Relaxed structures: MgSn2O3

A uniaxial stress strained MgSn2O3 along [010]. Positive strain is tensile. Indices refer to the conventional cell of the ordered crystal (P21/m). The atoms and the rest of the lattice relaxed, so that the only stress is the imposed one.

MgSn2O3 (P21/m), relaxed in PBE+D3(BJ) (VASP):
{"group": "P2_1/m", "cell": {"a": 6.03, "b": 3.996, "c": 8.591, "beta": 97.98}, "sites": [["Mg", "2e", 0.4329, 0.75, 0.1003], ["O", "2e", 0.0983, 0.25, 0.4325], ["O", "2e", 0.2109, 0.75, 0.2509], ["O", "2e", 0.381, 0.25, 0.0743], ["Sn", "2e", 0.0641, 0.25, 0.1714], ["Sn", "2e", 0.2481, 0.75, 0.5048]]}

MgSn2O3 (P21/m), -1.2% uniaxial strain along [010], relaxed in PBE+D3(BJ) (VASP):
{"group": "P2_1/m", "cell": {"a": 6.07, "b": 3.948, "c": 8.644, "beta": 98.17}, "sites": [["Mg", "2e", 0.4405, 0.75, 0.1042], ["O", "2e", 0.0963, 0.25, 0.4314], ["O", "2e", 0.2183, 0.75, 0.2528], ["O", "2e", 0.3811, 0.25, 0.073], ["Sn", "2e", 0.0676, 0.25, 0.1709], ["Sn", "2e", 0.2478, 0.75, 0.5056]]}

MgSn2O3 (P21/m), +1.2% uniaxial strain along [010], relaxed in PBE+D3(BJ) (VASP):
{"group": "P2_1/m", "cell": {"a": 5.994, "b": 4.044, "c": 8.539, "beta": 97.77}, "sites": [["Mg", "2e", 0.4245, 0.75, 0.0958], ["O", "2e", 0.1002, 0.25, 0.4333], ["O", "2e", 0.2037, 0.75, 0.2489], ["O", "2e", 0.3802, 0.25, 0.075], ["Sn", "2e", 0.0608, 0.25, 0.172], ["Sn", "2e", 0.2482, 0.75, 0.5039]]}

MgSn2O3 (P21/m), +2.4% uniaxial strain along [010], relaxed in PBE+D3(BJ) (VASP):
{"group": "P2_1/m", "cell": {"a": 5.964, "b": 4.092, "c": 8.491, "beta": 97.53}, "sites": [["Mg", "2e", 0.4154, 0.75, 0.0905], ["O", "2e", 0.102, 0.25, 0.434], ["O", "2e", 0.1967, 0.75, 0.247], ["O", "2e", 0.3785, 0.25, 0.0752], ["Sn", "2e", 0.0577, 0.25, 0.1726], ["Sn", "2e", 0.2482, 0.75, 0.5027]]}

MgSn2O3 (P21/m), +2.4% uniaxial strain along [010], other dimensions held, relaxed in PBE+D3(BJ) (VASP):
{"group": "P2_1/m", "cell": {"a": 6.032, "b": 4.092, "c": 8.588, "beta": 97.97}, "sites": [["Mg", "2e", 0.4145, 0.75, 0.0891], ["O", "2e", 0.0987, 0.25, 0.4317], ["O", "2e", 0.2017, 0.75, 0.2467], ["O", "2e", 0.3787, 0.25, 0.0735], ["Sn", "2e", 0.0617, 0.25, 0.1723], ["Sn", "2e", 0.2461, 0.75, 0.5011]]}
